Relaxed structures: SnSSe

The S and Se atoms of SnSSe were arranged in different patterns on the sites that they share. All patterns used one cell of 12 atoms with 8 of these sites, and the atoms and the lattice relaxed.

SnSSe (Ima2), Ima2 order with 71% unlike pairs, relaxed in r2SCAN+D3(BJ) (our DFT code):
{"group": "Ima2", "cell": {"a": 6.542, "b": 9.093, "c": 6.303}, "sites": [["S", "4b", 0.25, 0.1291, 0.2167], ["Se", "4b", 0.25, 0.6413, 0.2697], ["Sn", "4a", 0, 0, 0.0019]]}

SnSSe (Ima2), Ima2 order with 71% unlike pairs, relaxed in rVV10 (VASP):
{"group": "Ima2", "cell": {"a": 6.645, "b": 9.288, "c": 6.065}, "sites": [["S", "4b", 0.25, 0.1299, 0.2306], ["Se", "4b", 0.25, 0.6425, 0.2545], ["Sn", "4a", 0, 0, 0.0031]]}

SnSSe (Ima2), Ima2 order with 71% unlike pairs, relaxed in PBEsol+D3(BJ) (our DFT code):
{"group": "Ima2", "cell": {"a": 6.45, "b": 8.481, "c": 5.999}, "sites": [["S", "4b", 0.25, 0.1385, 0.2345], ["Se", "4b", 0.25, 0.6467, 0.2493], ["Sn", "4a", 0, 0, 0.0044]]}

SnSSe (Ima2), Ima2 order with 71% unlike pairs, relaxed in LDA (CP2K):
{"group": "Ima2", "cell": {"a": 6.463, "b": 8.964, "c": 6.023}, "sites": [["S", "4b", 0.25, 0.1312, 0.2258], ["Se", "4b", 0.25, 0.6425, 0.2597], ["Sn", "4a", 0, 0, 0.0027]]}

SnSSe (Ima2), Ima2 order with 57% unlike pairs, relaxed in r2SCAN+D3(BJ) (our DFT code):
{"group": "Ima2", "cell": {"a": 6.54, "b": 6.285, "c": 9.106}, "sites": [["S", "4b", 0.25, 0.2092, 0.8651], ["Se", "4b", 0.25, 0.7384, 0.6356], ["Sn", "4a", 0, 0, 0.9993]]}

SnSSe (Ima2), Ima2 order with 57% unlike pairs, relaxed in rVV10 (VASP):
{"group": "Ima2", "cell": {"a": 6.643, "b": 6.056, "c": 9.293}, "sites": [["S", "4b", 0.25, 0.2203, 0.8636], ["Se", "4b", 0.25, 0.745, 0.1368], ["Sn", "4a", 0, 0, 0.9996]]}

SnSSe (Ima2), Ima2 order with 57% unlike pairs, relaxed in PBEsol+D3(BJ) (our DFT code):
{"group": "Ima2", "cell": {"a": 6.448, "b": 5.995, "c": 8.506}, "sites": [["S", "4b", 0.25, 0.7266, 0.6425], ["Se", "4b", 0.25, 0.242, 0.3576], ["Sn", "4a", 0, 0, 0.9999]]}

SnSSe (Ima2), Ima2 order with 57% unlike pairs, relaxed in LDA (CP2K):
{"group": "Ima2", "cell": {"a": 6.463, "b": 6.035, "c": 8.965}, "sites": [["S", "4b", 0.25, 0.2166, 0.8632], ["Se", "4b", 0.25, 0.7476, 0.6372], ["Sn", "4a", 0, 0, 0.9996]]}

SnSSe (Pccm), relaxed in r2SCAN+D3(BJ) (our DFT code):
{"group": "Pccm", "cell": {"a": 6.263, "b": 9.125, "c": 6.535}, "sites": [["S", "4q", 0.2156, 0.3703, 0.5], ["Se", "4q", 0.267, 0.1413, 0], ["Sn", "2f", 0.5, 0, 0.25], ["Sn", "2g", 0, 0.5, 0.25]]}

SnSSe (Pccm), relaxed in rVV10 (VASP):
{"group": "Pccm", "cell": {"a": 6.03, "b": 9.331, "c": 6.635}, "sites": [["S", "4q", 0.229, 0.3704, 0.5], ["Se", "4q", 0.2527, 0.1438, 0], ["Sn", "2f", 0.5, 0, 0.25], ["Sn", "2g", 0, 0.5, 0.25]]}

SnSSe (Pccm), relaxed in PBEsol+D3(BJ) (our DFT code):
{"group": "Pccm", "cell": {"a": 5.994, "b": 8.515, "c": 6.445}, "sites": [["S", "4q", 0.2326, 0.3632, 0.5], ["Se", "4q", 0.2488, 0.1488, 0], ["Sn", "2f", 0.5, 0, 0.25], ["Sn", "2g", 0, 0.5, 0.25]]}

SnSSe (Pccm), relaxed in LDA (CP2K):
{"group": "Pccm", "cell": {"a": 6.034, "b": 8.962, "c": 6.458}, "sites": [["S", "4q", 0.2225, 0.3679, 0.5], ["Se", "4q", 0.2586, 0.1428, 0], ["Sn", "2f", 0.5, 0, 0.25], ["Sn", "2g", 0, 0.5, 0.25]]}

SnSSe (Pbcm), relaxed in r2SCAN+D3(BJ) (our DFT code):
{"group": "Pbcm", "cell": {"a": 9.008, "b": 6.311, "c": 6.543}, "sites": [["S", "4d", 0.1066, 0.042, 0.75], ["Se", "4d", 0.3799, 0.0124, 0.25], ["Sn", "4c", 0.2408, 0.25, 0]]}

SnSSe (Pbcm), relaxed in rVV10 (VASP):
{"group": "Pbcm", "cell": {"a": 9.203, "b": 6.074, "c": 6.646}, "sites": [["S", "4d", 0.1064, 0.03, 0.75], ["Se", "4d", 0.3816, 0.5043, 0.75], ["Sn", "4c", 0.2411, 0.25, 0]]}

SnSSe (Pbcm), relaxed in PBEsol+D3(BJ) (our DFT code):
{"group": "Pbcm", "cell": {"a": 8.444, "b": 6.002, "c": 6.451}, "sites": [["S", "4d", 0.1006, 0.0231, 0.75], ["Se", "4d", 0.3879, 0.5066, 0.75], ["Sn", "4c", 0.2412, 0.25, 0]]}

SnSSe (Pbcm), relaxed in LDA (CP2K):
{"group": "Pbcm", "cell": {"a": 8.852, "b": 6.061, "c": 6.465}, "sites": [["S", "4d", 0.1052, 0.0334, 0.75], ["Se", "4d", 0.3822, 0.0039, 0.25], ["Sn", "4c", 0.2406, 0.25, 0]]}
